Relaxed structures: TeP2O6F2

One point defect at a time was put into TeP2O6F2: F vacancy; O interstitial. The perfect cell has 33 atoms. Its lattice was held, and the atoms relaxed.

TeP2O6F2 (P-3), relaxed in r2SCAN+D3(BJ) (VASP):
{"group": "P-3", "cell": {"a": 5.134, "c": 6.761}, "sites": [["F", "2d", "1/3", "2/3", 0.5255], ["O", "6g", 0.066, 0.6984, 0.8144], ["P", "2d", "1/3", "2/3", 0.754], ["Te", "1a", 0, 0, 0]]}

A neutral F vacancy in TeP2O6F2 (P-3), 33-atom cell, spin-polarized, relaxed in r2SCAN+D3(BJ) (VASP):
{"group": "R3", "cell": {"a": 8.892, "c": 20.284}, "sites": [["F", "3a", 0, 0, 0.5035], ["F", "3a", 0, 0, 0.8492], ["F", "9b", 0.0284, 0.3964, 0.8244], ["O", "9b", 0.05, 0.8648, 0.2682], ["O", "9b", 0.0598, 0.8736, 0.9443], ["O", "9b", 0.0885, 0.19, 0.6006], ["O", "9b", 0.1689, 0.4023, 0.4081], ["O", "9b", 0.1909, 0.3999, 0.0532], ["O", "9b", 0.202, 0.4293, 0.7276], ["P", "3a", 0, 0, 0.2471], ["P", "3a", 0, 0, 0.5802], ["P", "3a", 0, 0, 0.9247], ["P", "9b", 0.0082, 0.319, 0.0831], ["Te", "9b", 0.0007, 0.678, 0.6671]]}

A neutral F vacancy in TeP2O6F2 (P-3), 33-atom cell, spin-polarized, relaxed in rev-vdW-DF2 (VASP):
{"group": "R3", "cell": {"a": 8.943, "c": 20.577}, "sites": [["F", "3a", 0, 0, 0.5097], ["F", "3a", 0, 0, 0.8457], ["F", "9b", 0.0052, 0.345, 0.8246], ["O", "9b", 0.0708, 0.8804, 0.2683], ["O", "9b", 0.078, 0.8883, 0.9413], ["O", "9b", 0.0848, 0.8944, 0.6057], ["O", "9b", 0.1875, 0.416, 0.3975], ["O", "9b", 0.1882, 0.4125, 0.0595], ["O", "9b", 0.1946, 0.4186, 0.7293], ["P", "3a", 0, 0, 0.2462], ["P", "3a", 0, 0, 0.5858], ["P", "3a", 0, 0, 0.9215], ["P", "9b", 0.0039, 0.3367, 0.7486], ["Te", "9b", 0.0026, 0.6688, 0.3338]]}

A neutral O interstitial in TeP2O6F2 (P-3), 33-atom cell, relaxed in r2SCAN+D3(BJ) (VASP):
34
Lattice="5.1339 0 6.7614 -2.5669 4.4461 6.7614 -2.5669 -4.4461 6.7614" pbc="T T T"
O 0.857 1.29 4.84
O -1.888 2.538 5.387
O -1.652 0.034 5.648
O -1.295 -3.049 5.675
O 0.696 -1.476 5.74
O 3.027 0.483 5.73
Te 4.94 -0.033 6.629
Te 0.071 0.154 6.753
O -0.96 -1.187 7.847
O -1.259 4.139 8.001
O -0.991 1.601 8.119
O 1.581 -0.488 8.253
P -0.343 2.948 8.316
P 2.548 -1.618 8.389
P -2.221 -1.094 8.701
O -2.723 -2.597 8.923
F -0.061 3.095 9.831
F 2.788 -1.823 9.899
F -1.737 -0.839 10.128
F 0.288 -3.147 10.156
F 2.564 0.989 10.36
F -2.401 1.724 10.504
P -0.23 -2.934 11.604
O 0.248 -1.512 11.902
P 2.64 1.211 11.882
P -2.454 1.641 12.037
O 1.175 1.091 12.337
O -1.498 0.491 12.369
Te 0.006 -0.15 13.472
O -1.576 -1.42 14.373
O 1.672 -2.911 14.456
O -0.547 1.503 14.633
O 1.377 3.121 14.593
O 1.871 -0.139 15.069

A neutral O interstitial in TeP2O6F2 (P-3), 33-atom cell, relaxed in rev-vdW-DF2 (VASP):
34
Lattice="5.1632 0 6.859 -2.5816 4.4714 6.859 -2.5816 -4.4714 6.859" pbc="T T T"
O 1.039 1.285 5.248
O -1.902 2.611 5.282
O 3.393 0.385 5.542
O -1.403 -3.102 5.658
O -1.776 0.076 5.658
O 0.635 -1.544 5.763
Te -0.007 0.116 6.829
O -1.05 -1.283 8.011
O 1.672 -0.388 8.164
O -0.903 1.711 8.173
P 2.57 -1.573 8.48
P -0.204 3.027 8.504
P -2.328 -1.194 8.851
O -2.896 -2.693 9.05
F 2.629 -1.708 10.035
F -0.053 3.078 10.062
F 0.11 -3.059 10.275
F -1.884 -0.979 10.322
F 2.392 1.011 10.453
F -2.437 1.624 10.623
P -0.061 -2.956 11.829
P 2.571 1.284 11.98
O 0.435 -1.55 12.171
P -2.525 1.578 12.176
O 1.122 1.269 12.535
O -1.62 0.4 12.598
Te 2.512 4.39 13.596
Te 0.024 -0.079 13.723
O 1.65 -2.961 14.588
O -1.358 -1.392 14.806
O -0.606 1.559 14.863
O 1.447 3.087 14.909
O -3.625 -0.201 15.001
O 1.81 -0.185 15.316
